Relaxed structures: Rh3Sn2S2

In Rh3Sn2S2, one S atom in 8 was replaced by P or Bi. All runs used one cell of 28 atoms, in which the atoms and the lattice relaxed.

Rh3Sn2S2 (R-3m), relaxed in r2SCAN (VASP):
{"group": "R-3m", "cell": {"a": 5.693, "c": 13.318}, "sites": [["Rh", "9d", 0, 0.5, 0.5], ["S", "6c", 0, 0, 0.2877], ["Sn", "3a", 0, 0, 0], ["Sn", "3b", 0, 0, 0.5]]}

P substituting for S in Rh3Sn2S2 (R-3m), 1 in 8, relaxed in r2SCAN (VASP):
{"group": "R3m", "cell": {"a": 11.347, "c": 13.378}, "sites": [["P", "3a", 0, 0, 0.7121], ["Rh", "9b", 0.083, 0.1661, 0.1666], ["Rh", "9b", 0.1658, 0.0829, 0.8303], ["Rh", "18c", 0.0004, 0.2514, 0.5], ["S", "3a", 0, 0, 0.2873], ["S", "9b", 0.1667, 0.3334, 0.6223], ["S", "9b", 0.1673, 0.3347, 0.0461], ["Sn", "3a", 0, 0, 0.5131], ["Sn", "3a", 0, 0, 0.998], ["Sn", "9b", 0.0008, 0.5004, 0.4982], ["Sn", "9b", 0.168, 0.336, 0.3331]]}

P substituting for S in Rh3Sn2S2 (R-3m), 1 in 8, relaxed in PBEsol (VASP):
{"group": "R3m", "cell": {"a": 11.22, "c": 13.326}, "sites": [["P", "3a", 0, 0, 0.7108], ["Rh", "9b", 0.0831, 0.1662, 0.1666], ["Rh", "9b", 0.1662, 0.0831, 0.8315], ["Rh", "18c", 0.0003, 0.2509, 0.4996], ["S", "3a", 0, 0, 0.2884], ["S", "9b", 0.0008, 0.5004, 0.2896], ["S", "9b", 0.167, 0.3341, 0.0449], ["Sn", "3a", 0, 0, 0.5112], ["Sn", "3a", 0, 0, 0.9984], ["Sn", "9b", 0.0009, 0.5004, 0.4989], ["Sn", "9b", 0.1683, 0.3367, 0.333]]}

Bi substituting for S in Rh3Sn2S2 (R-3m), 1 in 8, relaxed in r2SCAN (VASP):
{"group": "R3m", "cell": {"a": 11.38, "c": 13.608}, "sites": [["Bi", "3a", 0, 0, 0.6936], ["Rh", "9b", 0.084, 0.1681, 0.1675], ["Rh", "9b", 0.17, 0.085, 0.845], ["Rh", "18c", 0.0002, 0.2499, 0.4977], ["S", "3a", 0, 0, 0.2823], ["S", "9b", 0.001, 0.5005, 0.7139], ["S", "9b", 0.0108, 0.5054, 0.2899], ["Sn", "3a", 0, 0, 0.0011], ["Sn", "3a", 0, 0, 0.4762], ["Sn", "9b", 0.0047, 0.5023, 0.5028], ["Sn", "9b", 0.1675, 0.335, 0.3345]]}

Bi substituting for S in Rh3Sn2S2 (R-3m), 1 in 8, relaxed in PBEsol (VASP):
{"group": "R3m", "cell": {"a": 11.252, "c": 13.554}, "sites": [["Bi", "3a", 0, 0, 0.6925], ["Rh", "9b", 0.0841, 0.1683, 0.1672], ["Rh", "9b", 0.17, 0.085, 0.8457], ["Rh", "18c", 0.0001, 0.2495, 0.4979], ["S", "3a", 0, 0, 0.2827], ["S", "9b", 0.0009, 0.5004, 0.713], ["S", "9b", 0.0114, 0.5057, 0.2908], ["Sn", "3a", 0, 0, 0.0018], ["Sn", "3a", 0, 0, 0.4756], ["Sn", "9b", 0.0045, 0.5023, 0.5022], ["Sn", "9b", 0.1671, 0.3342, 0.3345]]}
